Relaxed structures: MnCoB2

A uniaxial stress strained MnCoB2 along [001]. Positive strain is tensile. Indices refer to the conventional cell of the ordered crystal (Pmn21). The atoms and the rest of the lattice relaxed, so that the only stress is the imposed one.

MnCoB2 (Pmn21), -2.4% uniaxial strain along [001], spin-polarized, relaxed in PBE (VASP):
{"group": "Pmn2_1", "cell": {"a": 3.038, "b": 5.357, "c": 3.916}, "sites": [["B", "2a", 0, 0.2254, 0.6197], ["B", "2a", 0, 0.7076, 0.8804], ["Co", "2a", 0, 0.578, 0.3791], ["Mn", "2a", 0, 0.0627, 0.1209]]}

MnCoB2 (Pmn21), -1.2% uniaxial strain along [001], spin-polarized, relaxed in PBE (VASP):
{"group": "Pmn2_1", "cell": {"a": 3.03, "b": 5.332, "c": 3.964}, "sites": [["B", "2a", 0, 0.2254, 0.6191], ["B", "2a", 0, 0.7072, 0.881], ["Co", "2a", 0, 0.5787, 0.3782], ["Mn", "2a", 0, 0.0639, 0.1217]]}

MnCoB2 (Pmn21), +1.2% uniaxial strain along [001], spin-polarized, relaxed in PBE (VASP):
{"group": "Pmn2_1", "cell": {"a": 3.014, "b": 5.283, "c": 4.06}, "sites": [["B", "2a", 0, 0.2255, 0.6178], ["B", "2a", 0, 0.7068, 0.8826], ["Co", "2a", 0, 0.5801, 0.376], ["Mn", "2a", 0, 0.0664, 0.1235]]}

MnCoB2 (Pmn21), +2.4% uniaxial strain along [001], spin-polarized, relaxed in PBE (VASP):
{"group": "Pmn2_1", "cell": {"a": 3.006, "b": 5.261, "c": 4.108}, "sites": [["B", "2a", 0, 0.2256, 0.6171], ["B", "2a", 0, 0.7067, 0.8836], ["Co", "2a", 0, 0.5806, 0.3747], ["Mn", "2a", 0, 0.0678, 0.1246]]}

MnCoB2 (Pmn21), +2.4% uniaxial strain along [001], other dimensions held, spin-polarized, relaxed in PBE (VASP):
{"group": "Pmn2_1", "cell": {"a": 3.022, "b": 5.307, "c": 4.108}, "sites": [["B", "2a", 0, 0.2259, 0.6169], ["B", "2a", 0, 0.7069, 0.8839], ["Co", "2a", 0, 0.5801, 0.3752], ["Mn", "2a", 0, 0.067, 0.124]]}
